K2Li2PtO4 (C2/m)

The starting structure is a calculated one from the Alexandria database (agm004557473).

How was it computed?
Our DFT code relaxed the cell in HSE06, with our DFT code's soft PAW datasets, plane waves to 420 eV, Gaussian smearing of 0.02 eV. That geometry also served for MGGAC (VASP). A copy was also relaxed with r2SCAN (our DFT code) and the machine-learned potential MACE-MPA-0.

Computing times, on virtual CPUs of a shared AMD EPYC server
Method | k-points | One run
HSE06 (our DFT code) | 8×5×8 | 56 s on 4 CPUs
r2SCAN (our DFT code) | 8×5×8 | 65 s on 1 CPU
MGGAC (VASP) | 8×5×8 | not given
mBJ (VASP) | 8×5×8 | not given
DSH (our DFT code) | 5×3×5 | 82 s on 1 CPU
HSE06+BSE (VASP) | 8×5×8 | not given
MACE-MPA-0 | n/a | under 1 s on 1 CPU
One run is the wall time to compute the 9-atom cell from scratch, at fixed geometry with those k-points, plus any analysis of its bands, orbitals and charges, which differs between methods. One run of DSH (our DFT code) leaves out the run for its permittivity. The time of a method with +BSE in its name includes its semilocal bands and screening, but not the run whose gap it borrows.

Spin-orbit coupling is left out of the properties listed below, though the crystal holds Pt. MGGAC is a meta-GGA whose exchange comes from a model hole and depends on the kinetic energy density alone.

Where are the atoms?
The crystal is monoclinic (C2/m). Its primitive cell in POSCAR format:
K2Li2PtO4
1.0
0 3.2342 0
6.0061 0 0.0043
-1.9115 -1.6171 -5.5791
Li O K Pt
2 4 2 1
Direct
0.3205 0.0014 0.641
0.6795 0.9986 0.359
0.1846 0.1451 0.3693
0.8154 0.8549 0.6307
0.4844 0.201 0.9688
0.5156 0.799 0.0312
0.1374 0.5526 0.2749
0.8626 0.4474 0.7251
0 0 0

What does the calculation predict?
Band gap (eV): HSE06 gives 3.14, r2SCAN gives 1.65, MGGAC gives 2.19
Formation energy (eV/atom): HSE06 gives −1.350, r2SCAN gives −1.496, MACE-MPA-0 gives −1.440
Volume per atom (Å³): HSE06 gives 12.04, r2SCAN gives 12.04, MACE-MPA-0 gives 12.70
Bulk modulus (GPa): MACE-MPA-0 gives 65
Harmonic-mean hole mass (m_e): r2SCAN gives 2.86, MGGAC gives 3.20
Shear modulus (GPa): MACE-MPA-0 gives 31

In HSE06 the gap is indirect. The hybrid DSH in our DFT code disagrees on the band gap, giving 4.81 eV. Excitons were added by the Bethe-Salpeter equation (HSE06+BSE, in VASP), on r2SCAN bands moved rigidly to the gap of HSE06. In tests, such excitons' binding energies lay 10 to 90% above those of published calculations. The ions are held still. In a polar crystal their screening weakens the real binding, at times severalfold if it is well under 1 eV. In HSE06+BSE, the lowest direct exciton's binding energy is 1.76 eV. The binding energy counts from the smallest direct gap, and that exciton is dark or weak.

What is known of its stability?
At 0 K, HSE06 finds no imaginary vibration at the zone centre.